NiAl5 (P2/m)

The starting structure is that of Al (Fm-3m), with 1/6 of the Al replaced by Ni in one ordered arrangement.

Method
r2SCAN: meta-GGA DFT (VASP), gave the structure
PBEsol: plane-wave DFT (VASP), relaxed for itself
PET-OMat-S: machine-learned potential, relaxed for itself

Computing times, on virtual CPUs of a shared Intel Xeon server
Method | k-points | One run
r2SCAN (VASP) | 8×13×6 | not given
r2SCAN (GPAW) | 8×13×6 | 2.4 min on 8 CPUs
PBEsol (VASP) | 8×13×6 | not given
r2SCAN+rVV10 (VASP) | 8×13×6 | not given
PET-OMat-S | n/a | under 1 s on 1 CPU
One run is the wall time to compute the 6-atom cell from scratch, at fixed geometry with those k-points, plus any analysis of its bands, orbitals and charges, which differs between methods.

The properties listed below are for a state with no moment on Ni. The density of states is a broadened average over interpolated bands, and can be 20% or more from the value at the Fermi level itself.

Structure
The crystal is monoclinic (P2/m). Its primitive cell in fractional coordinates:
a, b, c = 4.734, 2.803, 6.554 Å; α, β, γ = 90°, 89.26°, 90°
Al 0.8433 0 0.8129
Al 0.1567 0 0.1871
Al 0.5 0 0.5
Al 0.3298 0.5 0.8342
Al 0.6702 0.5 0.1658
Ni 0 0.5 0.5

Properties
Property | r2SCAN | PBEsol | PET-OMat-S
Formation energy (eV/atom) | −0.154 | −0.152 | −0.145
Volume per atom (Å³) | 14.49 | 14.65 | 14.90
Bulk modulus (GPa) | n/a | n/a | 98
Density of states at E_F (states/eV per atom) | 0.35 | 0.38 | n/a
Highest phonon at Γ (cm⁻¹) | n/a | 393 | 378

It has no band gap in r2SCAN, and the states at the Fermi level are mainly Ni d and Al p.

Stability
At 0 K, PBEsol finds no imaginary vibration at the zone centre.